Relaxed structures: PbSnO3

Films of PbSnO3 with (100) faces were cut to different thicknesses. Each has the bulk's composition, and bare surfaces. Indices refer to the conventional cell of the ordered crystal (C2/m). The in-plane lattice was held at the bulk's, and all atoms relaxed.

The (100) surface of PbSnO3 (C2/m), 6.3 Å film, relaxed in r2SCAN (VASP):
10
Lattice="3.2576 0 0 0 7.6388 0 0 0 17.6623" pbc="T T F"
O 0 5.069 6.521
Pb 0 1.417 7.351
Sn 1.629 5.028 7.676
O 1.629 2.939 8.016
O 1.629 7.002 8.395
O 0 4.894 9.267
O 0 1.318 9.646
Sn 0 6.868 9.987
Pb 1.629 2.84 10.311
O 1.629 6.827 11.141

The (100) surface of PbSnO3 (C2/m), 6.3 Å film, relaxed in PBEsol (VASP):
10
Lattice="3.2588 0 0 0 7.5794 0 0 0 17.6623" pbc="T T F"
O 0 5.079 6.493
Pb 0 1.361 7.373
Sn 1.629 4.996 7.653
O 1.629 2.907 7.991
O 1.629 6.966 8.407
O 0 4.837 9.255
O 0 1.317 9.671
Sn 0 6.807 10.01
Pb 1.629 2.863 10.29
O 1.629 6.724 11.169

The (100) surface of PbSnO3 (C2/m), 12.5 Å film, relaxed in r2SCAN (VASP):
20
Lattice="3.2576 0 0 0 7.6388 0 0 0 23.9168" pbc="T T F"
O 0 5.089 6.536
Pb 0 1.48 7.343
Sn 1.629 4.996 7.693
O 1.629 2.92 7.963
O 1.629 6.994 8.448
O 0 4.907 9.252
O 0 1.29 9.72
Sn 0 6.861 9.919
Pb 1.629 2.778 10.465
O 1.629 6.714 11.161
O 1.629 1.799 12.756
Pb 1.629 5.735 13.452
Sn 0 1.653 13.997
O 0 7.224 14.197
O 0 3.607 14.665
O 1.629 1.519 15.469
O 1.629 5.594 15.954
Sn 1.629 3.518 16.223
Pb 0 7.033 16.574
O 0 3.424 17.381

The (100) surface of PbSnO3 (C2/m), 12.5 Å film, relaxed in PBEsol (VASP):
20
Lattice="3.2588 0 0 0 7.5794 0 0 0 23.9168" pbc="T T F"
O 0 5.044 6.495
Pb 0 1.37 7.347
Sn 1.629 4.913 7.655
O 1.629 2.838 7.924
O 1.629 6.903 8.44
O 0 4.795 9.229
O 0 1.239 9.709
Sn 0 6.749 9.927
Pb 1.629 2.753 10.413
O 1.629 6.586 11.169
O 1.629 1.861 12.748
Pb 1.629 5.695 13.504
Sn 0 1.698 13.99
O 0 7.208 14.208
O 0 3.652 14.688
O 1.629 1.544 15.477
O 1.629 5.61 15.992
Sn 1.629 3.534 16.262
Pb 0 7.077 16.57
O 0 3.403 17.422

The (100) surface of PbSnO3 (C2/m), 18.8 Å film, relaxed in r2SCAN (VASP):
30
Lattice="3.2576 0 0 0 7.6388 0 0 0 30.1714" pbc="T T F"
O 0 5.12 6.533
Pb 0 1.518 7.339
Sn 1.629 5.023 7.69
O 1.629 2.951 7.954
O 1.629 7.024 8.445
O 0 4.939 9.248
O 0 1.318 9.724
Sn 0 6.892 9.906
Pb 1.629 2.803 10.484
O 1.629 6.741 11.153
O 1.629 1.863 12.762
Pb 1.629 5.809 13.389
Sn 0 1.631 14.005
O 0 7.221 14.059
O 0 3.603 14.728
O 1.629 1.529 15.443
O 1.629 5.549 16.112
Sn 1.629 3.5 16.166
Pb 0 6.961 16.783
O 0 3.269 17.41
O 0 6.029 19.018
Pb 0 2.329 19.688
Sn 1.629 5.878 20.265
O 1.629 3.814 20.448
O 1.629 0.193 20.924
O 0 5.746 21.726
O 0 2.181 22.217
Sn 0 0.108 22.481
Pb 1.629 3.613 22.832
O 1.629 0.011 23.639

The (100) surface of PbSnO3 (C2/m), 18.8 Å film, relaxed in PBEsol (VASP):
30
Lattice="3.2588 0 0 0 7.5794 0 0 0 30.1714" pbc="T T F"
O 0 4.881 6.447
Pb 0 1.215 7.295
Sn 1.629 4.748 7.606
O 1.629 2.677 7.866
O 1.629 6.738 8.389
O 0 4.636 9.186
O 0 1.079 9.658
Sn 0 6.593 9.867
Pb 1.629 2.596 10.376
O 1.629 6.45 11.117
O 1.629 1.837 12.742
Pb 1.629 5.698 13.443
Sn 0 1.616 13.986
O 0 7.146 14.075
O 0 3.588 14.723
O 1.629 1.503 15.448
O 1.629 5.525 16.096
Sn 1.629 3.475 16.185
Pb 0 6.973 16.728
O 0 3.255 17.43
O 0 6.221 19.055
Pb 0 2.496 19.795
Sn 1.629 6.078 20.304
O 1.629 4.013 20.513
O 1.629 0.456 20.985
O 0 5.933 21.782
O 0 2.414 22.305
Sn 0 0.343 22.566
Pb 1.629 3.877 22.877
O 1.629 0.21 23.724
